Relaxed structures: CaSnS2

Biaxial strain was applied to CaSnS2 in the (001) plane. Positive strain is tensile. The atoms and the rest of the lattice relaxed, so that the only stress is the imposed one.

CaSnS2 (P4/mmm), relaxed in BEEF-vdW (VASP):
{"group": "P4/mmm", "cell": {"a": 4.125, "c": 5.828}, "sites": [["Ca", "1a", 0, 0, 0], ["S", "1b", 0, 0, 0.5], ["S", "1c", 0.5, 0.5, 0], ["Sn", "1d", 0.5, 0.5, 0.5]]}

CaSnS2 (P4/mmm), relaxed in optB88-vdW (Quantum ESPRESSO):
{"group": "P4/mmm", "cell": {"a": 4.086, "c": 5.774}, "sites": [["Ca", "1a", 0, 0, 0], ["S", "1b", 0, 0, 0.5], ["S", "1c", 0.5, 0.5, 0], ["Sn", "1d", 0.5, 0.5, 0.5]]}

CaSnS2 (P4/mmm), relaxed in r2SCAN+rVV10 (our DFT code):
{"group": "P4/mmm", "cell": {"a": 4.054, "c": 5.729}, "sites": [["Ca", "1a", 0, 0, 0], ["S", "1b", 0, 0, 0.5], ["S", "1c", 0.5, 0.5, 0], ["Sn", "1d", 0.5, 0.5, 0.5]]}

CaSnS2 (P4/mmm), relaxed in B3LYP (VASP):
{"group": "P4/mmm", "cell": {"a": 4.139, "c": 5.852}, "sites": [["Ca", "1a", 0, 0, 0], ["S", "1b", 0, 0, 0.5], ["S", "1c", 0.5, 0.5, 0], ["Sn", "1d", 0.5, 0.5, 0.5]]}

CaSnS2 (P4/mmm), -3% biaxial strain in the (001) plane, relaxed in r2SCAN (our DFT code):
{"group": "P4/mmm", "cell": {"a": 3.951, "c": 5.808}, "sites": [["Ca", "1a", 0, 0, 0], ["S", "1b", 0, 0, 0.5], ["S", "1c", 0.5, 0.5, 0], ["Sn", "1d", 0.5, 0.5, 0.5]]}

CaSnS2 (P4/mmm), -3% biaxial strain in the (001) plane, relaxed in PBEsol (VASP):
{"group": "P4/mmm", "cell": {"a": 3.909, "c": 5.744}, "sites": [["Ca", "1a", 0, 0, 0], ["S", "1b", 0, 0, 0.5], ["S", "1c", 0.5, 0.5, 0], ["Sn", "1d", 0.5, 0.5, 0.5]]}

CaSnS2 (P4/mmm), -3% biaxial strain in the (001) plane, relaxed in BEEF-vdW (VASP):
{"group": "P4/mmm", "cell": {"a": 4.001, "c": 5.889}, "sites": [["Ca", "1a", 0, 0, 0], ["S", "1b", 0, 0, 0.5], ["S", "1c", 0.5, 0.5, 0], ["Sn", "1d", 0.5, 0.5, 0.5]]}

CaSnS2 (P4/mmm), -3% biaxial strain in the (001) plane, relaxed in optB88-vdW (Quantum ESPRESSO):
{"group": "P4/mmm", "cell": {"a": 3.964, "c": 5.825}, "sites": [["Ca", "1a", 0, 0, 0], ["S", "1b", 0, 0, 0.5], ["S", "1c", 0.5, 0.5, 0], ["Sn", "1d", 0.5, 0.5, 0.5]]}

CaSnS2 (P4/mmm), -3% biaxial strain in the (001) plane, relaxed in r2SCAN+rVV10 (our DFT code):
{"group": "P4/mmm", "cell": {"a": 3.933, "c": 5.777}, "sites": [["Ca", "1a", 0, 0, 0], ["S", "1b", 0, 0, 0.5], ["S", "1c", 0.5, 0.5, 0], ["Sn", "1d", 0.5, 0.5, 0.5]]}

CaSnS2 (P4/mmm), -3% biaxial strain in the (001) plane, relaxed in B3LYP (VASP):
{"group": "P4/mmm", "cell": {"a": 4.016, "c": 5.922}, "sites": [["Ca", "1a", 0, 0, 0], ["S", "1b", 0, 0, 0.5], ["S", "1c", 0.5, 0.5, 0], ["Sn", "1d", 0.5, 0.5, 0.5]]}

CaSnS2 (P4/mmm), -3% biaxial strain in the (001) plane, relaxed in HSE06 (VASP):
{"group": "P4/mmm", "cell": {"a": 3.953, "c": 5.818}, "sites": [["Ca", "1a", 0, 0, 0], ["S", "1b", 0, 0, 0.5], ["S", "1c", 0.5, 0.5, 0], ["Sn", "1d", 0.5, 0.5, 0.5]]}

CaSnS2 (P4/mmm), -3% biaxial strain in the (001) plane, relaxed in LDA (CP2K):
{"group": "P4/mmm", "cell": {"a": 3.878, "c": 5.695}, "sites": [["Ca", "1a", 0, 0, 0], ["S", "1b", 0, 0, 0.5], ["S", "1c", 0.5, 0.5, 0], ["Sn", "1d", 0.5, 0.5, 0.5]]}

CaSnS2 (P4/mmm), -1.5% biaxial strain in the (001) plane, relaxed in r2SCAN (our DFT code):
{"group": "P4/mmm", "cell": {"a": 4.012, "c": 5.781}, "sites": [["Ca", "1a", 0, 0, 0], ["S", "1b", 0, 0, 0.5], ["S", "1c", 0.5, 0.5, 0], ["Sn", "1d", 0.5, 0.5, 0.5]]}

CaSnS2 (P4/mmm), -1.5% biaxial strain in the (001) plane, relaxed in PBEsol (VASP):
{"group": "P4/mmm", "cell": {"a": 3.97, "c": 5.719}, "sites": [["Ca", "1a", 0, 0, 0], ["S", "1b", 0, 0, 0.5], ["S", "1c", 0.5, 0.5, 0], ["Sn", "1d", 0.5, 0.5, 0.5]]}

CaSnS2 (P4/mmm), -1.5% biaxial strain in the (001) plane, relaxed in BEEF-vdW (VASP):
{"group": "P4/mmm", "cell": {"a": 4.063, "c": 5.858}, "sites": [["Ca", "1a", 0, 0, 0], ["S", "1b", 0, 0, 0.5], ["S", "1c", 0.5, 0.5, 0], ["Sn", "1d", 0.5, 0.5, 0.5]]}

CaSnS2 (P4/mmm), -1.5% biaxial strain in the (001) plane, relaxed in optB88-vdW (Quantum ESPRESSO):
{"group": "P4/mmm", "cell": {"a": 4.025, "c": 5.799}, "sites": [["Ca", "1a", 0, 0, 0], ["S", "1b", 0, 0, 0.5], ["S", "1c", 0.5, 0.5, 0], ["Sn", "1d", 0.5, 0.5, 0.5]]}

CaSnS2 (P4/mmm), -1.5% biaxial strain in the (001) plane, relaxed in r2SCAN+rVV10 (our DFT code):
{"group": "P4/mmm", "cell": {"a": 3.994, "c": 5.753}, "sites": [["Ca", "1a", 0, 0, 0], ["S", "1b", 0, 0, 0.5], ["S", "1c", 0.5, 0.5, 0], ["Sn", "1d", 0.5, 0.5, 0.5]]}

CaSnS2 (P4/mmm), -1.5% biaxial strain in the (001) plane, relaxed in B3LYP (VASP):
{"group": "P4/mmm", "cell": {"a": 4.078, "c": 5.882}, "sites": [["Ca", "1a", 0, 0, 0], ["S", "1b", 0, 0, 0.5], ["S", "1c", 0.5, 0.5, 0], ["Sn", "1d", 0.5, 0.5, 0.5]]}

CaSnS2 (P4/mmm), -1.5% biaxial strain in the (001) plane, relaxed in HSE06 (VASP):
{"group": "P4/mmm", "cell": {"a": 4.014, "c": 5.786}, "sites": [["Ca", "1a", 0, 0, 0], ["S", "1b", 0, 0, 0.5], ["S", "1c", 0.5, 0.5, 0], ["Sn", "1d", 0.5, 0.5, 0.5]]}

CaSnS2 (P4/mmm), -1.5% biaxial strain in the (001) plane, relaxed in LDA (CP2K):
{"group": "P4/mmm", "cell": {"a": 3.938, "c": 5.672}, "sites": [["Ca", "1a", 0, 0, 0], ["S", "1b", 0, 0, 0.5], ["S", "1c", 0.5, 0.5, 0], ["Sn", "1d", 0.5, 0.5, 0.5]]}

CaSnS2 (P4/mmm), +1.5% biaxial strain in the (001) plane, relaxed in r2SCAN (our DFT code):
{"group": "P4/mmm", "cell": {"a": 4.134, "c": 5.729}, "sites": [["Ca", "1a", 0, 0, 0], ["S", "1b", 0, 0, 0.5], ["S", "1c", 0.5, 0.5, 0], ["Sn", "1d", 0.5, 0.5, 0.5]]}

CaSnS2 (P4/mmm), +1.5% biaxial strain in the (001) plane, relaxed in PBEsol (VASP):
{"group": "P4/mmm", "cell": {"a": 4.091, "c": 5.672}, "sites": [["Ca", "1a", 0, 0, 0], ["S", "1b", 0, 0, 0.5], ["S", "1c", 0.5, 0.5, 0], ["Sn", "1d", 0.5, 0.5, 0.5]]}

CaSnS2 (P4/mmm), +1.5% biaxial strain in the (001) plane, relaxed in BEEF-vdW (VASP):
{"group": "P4/mmm", "cell": {"a": 4.187, "c": 5.799}, "sites": [["Ca", "1a", 0, 0, 0], ["S", "1b", 0, 0, 0.5], ["S", "1c", 0.5, 0.5, 0], ["Sn", "1d", 0.5, 0.5, 0.5]]}

CaSnS2 (P4/mmm), +1.5% biaxial strain in the (001) plane, relaxed in optB88-vdW (Quantum ESPRESSO):
{"group": "P4/mmm", "cell": {"a": 4.148, "c": 5.749}, "sites": [["Ca", "1a", 0, 0, 0], ["S", "1b", 0, 0, 0.5], ["S", "1c", 0.5, 0.5, 0], ["Sn", "1d", 0.5, 0.5, 0.5]]}

CaSnS2 (P4/mmm), +1.5% biaxial strain in the (001) plane, relaxed in r2SCAN+rVV10 (our DFT code):
{"group": "P4/mmm", "cell": {"a": 4.115, "c": 5.706}, "sites": [["Ca", "1a", 0, 0, 0], ["S", "1b", 0, 0, 0.5], ["S", "1c", 0.5, 0.5, 0], ["Sn", "1d", 0.5, 0.5, 0.5]]}

CaSnS2 (P4/mmm), +1.5% biaxial strain in the (001) plane, relaxed in B3LYP (VASP):
{"group": "P4/mmm", "cell": {"a": 4.202, "c": 5.82}, "sites": [["Ca", "1a", 0, 0, 0], ["S", "1b", 0, 0, 0.5], ["S", "1c", 0.5, 0.5, 0], ["Sn", "1d", 0.5, 0.5, 0.5]]}

CaSnS2 (P4/mmm), +1.5% biaxial strain in the (001) plane, relaxed in HSE06 (VASP):
{"group": "P4/mmm", "cell": {"a": 4.136, "c": 5.732}, "sites": [["Ca", "1a", 0, 0, 0], ["S", "1b", 0, 0, 0.5], ["S", "1c", 0.5, 0.5, 0], ["Sn", "1d", 0.5, 0.5, 0.5]]}

CaSnS2 (P4/mmm), +1.5% biaxial strain in the (001) plane, relaxed in LDA (CP2K):
{"group": "P4/mmm", "cell": {"a": 4.057, "c": 5.627}, "sites": [["Ca", "1a", 0, 0, 0], ["S", "1b", 0, 0, 0.5], ["S", "1c", 0.5, 0.5, 0], ["Sn", "1d", 0.5, 0.5, 0.5]]}

CaSnS2 (P4/mmm), +3% biaxial strain in the (001) plane, relaxed in r2SCAN (our DFT code):
{"group": "P4/mmm", "cell": {"a": 4.195, "c": 5.705}, "sites": [["Ca", "1a", 0, 0, 0], ["S", "1b", 0, 0, 0.5], ["S", "1c", 0.5, 0.5, 0], ["Sn", "1d", 0.5, 0.5, 0.5]]}

CaSnS2 (P4/mmm), +3% biaxial strain in the (001) plane, relaxed in PBEsol (VASP):
{"group": "P4/mmm", "cell": {"a": 4.151, "c": 5.65}, "sites": [["Ca", "1a", 0, 0, 0], ["S", "1b", 0, 0, 0.5], ["S", "1c", 0.5, 0.5, 0], ["Sn", "1d", 0.5, 0.5, 0.5]]}

CaSnS2 (P4/mmm), +3% biaxial strain in the (001) plane, relaxed in BEEF-vdW (VASP):
{"group": "P4/mmm", "cell": {"a": 4.249, "c": 5.771}, "sites": [["Ca", "1a", 0, 0, 0], ["S", "1b", 0, 0, 0.5], ["S", "1c", 0.5, 0.5, 0], ["Sn", "1d", 0.5, 0.5, 0.5]]}

CaSnS2 (P4/mmm), +3% biaxial strain in the (001) plane, relaxed in optB88-vdW (Quantum ESPRESSO):
{"group": "P4/mmm", "cell": {"a": 4.209, "c": 5.725}, "sites": [["Ca", "1a", 0, 0, 0], ["S", "1b", 0, 0, 0.5], ["S", "1c", 0.5, 0.5, 0], ["Sn", "1d", 0.5, 0.5, 0.5]]}

CaSnS2 (P4/mmm), +3% biaxial strain in the (001) plane, relaxed in r2SCAN+rVV10 (our DFT code):
{"group": "P4/mmm", "cell": {"a": 4.176, "c": 5.684}, "sites": [["Ca", "1a", 0, 0, 0], ["S", "1b", 0, 0, 0.5], ["S", "1c", 0.5, 0.5, 0], ["Sn", "1d", 0.5, 0.5, 0.5]]}

CaSnS2 (P4/mmm), +3% biaxial strain in the (001) plane, relaxed in B3LYP (VASP):
{"group": "P4/mmm", "cell": {"a": 4.264, "c": 5.787}, "sites": [["Ca", "1a", 0, 0, 0], ["S", "1b", 0, 0, 0.5], ["S", "1c", 0.5, 0.5, 0], ["Sn", "1d", 0.5, 0.5, 0.5]]}

CaSnS2 (P4/mmm), +3% biaxial strain in the (001) plane, relaxed in HSE06 (VASP):
{"group": "P4/mmm", "cell": {"a": 4.197, "c": 5.707}, "sites": [["Ca", "1a", 0, 0, 0], ["S", "1b", 0, 0, 0.5], ["S", "1c", 0.5, 0.5, 0], ["Sn", "1d", 0.5, 0.5, 0.5]]}

CaSnS2 (P4/mmm), +3% biaxial strain in the (001) plane, relaxed in LDA (CP2K):
{"group": "P4/mmm", "cell": {"a": 4.117, "c": 5.606}, "sites": [["Ca", "1a", 0, 0, 0], ["S", "1b", 0, 0, 0.5], ["S", "1c", 0.5, 0.5, 0], ["Sn", "1d", 0.5, 0.5, 0.5]]}

CaSnS2 (P4/mmm), +3% biaxial strain in the (001) plane, other dimensions held, relaxed in r2SCAN (our DFT code):
{"group": "P4/mmm", "cell": {"a": 4.195, "c": 5.755}, "sites": [["Ca", "1a", 0, 0, 0], ["S", "1b", 0, 0, 0.5], ["S", "1c", 0.5, 0.5, 0], ["Sn", "1d", 0.5, 0.5, 0.5]]}

CaSnS2 (P4/mmm), +3% biaxial strain in the (001) plane, other dimensions held, relaxed in PBEsol (VASP):
{"group": "P4/mmm", "cell": {"a": 4.151, "c": 5.695}, "sites": [["Ca", "1a", 0, 0, 0], ["S", "1b", 0, 0, 0.5], ["S", "1c", 0.5, 0.5, 0], ["Sn", "1d", 0.5, 0.5, 0.5]]}

CaSnS2 (P4/mmm), +3% biaxial strain in the (001) plane, other dimensions held, relaxed in BEEF-vdW (VASP):
{"group": "P4/mmm", "cell": {"a": 4.249, "c": 5.828}, "sites": [["Ca", "1a", 0, 0, 0], ["S", "1b", 0, 0, 0.5], ["S", "1c", 0.5, 0.5, 0], ["Sn", "1d", 0.5, 0.5, 0.5]]}

CaSnS2 (P4/mmm), +3% biaxial strain in the (001) plane, other dimensions held, relaxed in optB88-vdW (Quantum ESPRESSO):
{"group": "P4/mmm", "cell": {"a": 4.209, "c": 5.774}, "sites": [["Ca", "1a", 0, 0, 0], ["S", "1b", 0, 0, 0.5], ["S", "1c", 0.5, 0.5, 0], ["Sn", "1d", 0.5, 0.5, 0.5]]}

CaSnS2 (P4/mmm), +3% biaxial strain in the (001) plane, other dimensions held, relaxed in r2SCAN+rVV10 (our DFT code):
{"group": "P4/mmm", "cell": {"a": 4.176, "c": 5.73}, "sites": [["Ca", "1a", 0, 0, 0], ["S", "1b", 0, 0, 0.5], ["S", "1c", 0.5, 0.5, 0], ["Sn", "1d", 0.5, 0.5, 0.5]]}

CaSnS2 (P4/mmm), +3% biaxial strain in the (001) plane, other dimensions held, relaxed in B3LYP (VASP):
{"group": "P4/mmm", "cell": {"a": 4.264, "c": 5.852}, "sites": [["Ca", "1a", 0, 0, 0], ["S", "1b", 0, 0, 0.5], ["S", "1c", 0.5, 0.5, 0], ["Sn", "1d", 0.5, 0.5, 0.5]]}

CaSnS2 (P4/mmm), +3% biaxial strain in the (001) plane, other dimensions held, relaxed in HSE06 (VASP):
{"group": "P4/mmm", "cell": {"a": 4.197, "c": 5.759}, "sites": [["Ca", "1a", 0, 0, 0], ["S", "1b", 0, 0, 0.5], ["S", "1c", 0.5, 0.5, 0], ["Sn", "1d", 0.5, 0.5, 0.5]]}

CaSnS2 (P4/mmm), +3% biaxial strain in the (001) plane, other dimensions held, relaxed in LDA (CP2K):
{"group": "P4/mmm", "cell": {"a": 4.117, "c": 5.649}, "sites": [["Ca", "1a", 0, 0, 0], ["S", "1b", 0, 0, 0.5], ["S", "1c", 0.5, 0.5, 0], ["Sn", "1d", 0.5, 0.5, 0.5]]}
